Crystal record: LuPb2TaO6 (R3)

This crystal was built from LaPb2TaO6 (R-3; itself made from Ba2BiTaO6 by substitution) by rearranging the La and Pb atoms into a pattern of space group R3, then replacing La by Lu.

Method
We optimised the atoms and lattice with plane-wave PBE in VASP, keeping the symmetry. We then ran the hybrid HSEsol (VASP) on the result. For comparison we relaxed it with the machine-learned potential MACE-MPA-0.

Computing times, on virtual CPUs of a shared server
Method | k-points | One run
PBE (VASP) | 5×5×5 | 4.3 min on 1 CPU
MS2 (VASP) | 5×5×5 | 4.5 min on 2 CPUs
HSEsol (VASP) | 3×3×3 | 7.1 min on 4 CPUs
MACE-MPA-0 | n/a | under 1 s on 1 CPU
One run is the wall time to compute the 10-atom cell from scratch, at fixed geometry with those k-points, plus any analysis of its bands, orbitals and charges, which differs between methods.

An atom moved by 0.8 Å as the cell relaxed, so its bonds may not be those that it was built with. Spin-orbit coupling is left out of the properties listed below, though the crystal holds Pb.

Structure
{"space_group": "R3 (No. 146, hexagonal axes)", "abc_angstrom": [5.982, 5.982, 15.216], "angles": [90, 90, 120], "sites": [["O", "9b", 0.0678, 0.3643, 0.2291], ["O", "9b", 0.324, 0.4051, 0.0716], ["Pb", "3a", 0, 0, 0.0149], ["Ta", "3a", 0, 0, 0.5028], ["Lu", "3a", 0, 0, 0.2925], ["Pb", "3a", 0, 0, 0.7877]]}

Properties
Property | Method and value
Band gap (eV) | PBE gives 1.79, HSEsol gives 2.59
Formation energy (eV/atom) | PBE gives −2.304, MACE-MPA-0 gives −2.488
Volume per atom (Å³) | PBE gives 15.72, MACE-MPA-0 gives 15.56
Bulk modulus (GPa) | MACE-MPA-0 gives 111
Harmonic-mean electron mass (m_e) | PBE gives 1.033
Harmonic-mean hole mass (m_e) | PBE gives 1.12

In PBE the gap is direct; the valence edge is mainly O p and Pb s; the conduction edge is mainly Pb p and O p.

Stability
At 0 K, local-orbital PBEsol in the program CP2K finds no imaginary vibration at the zone centre.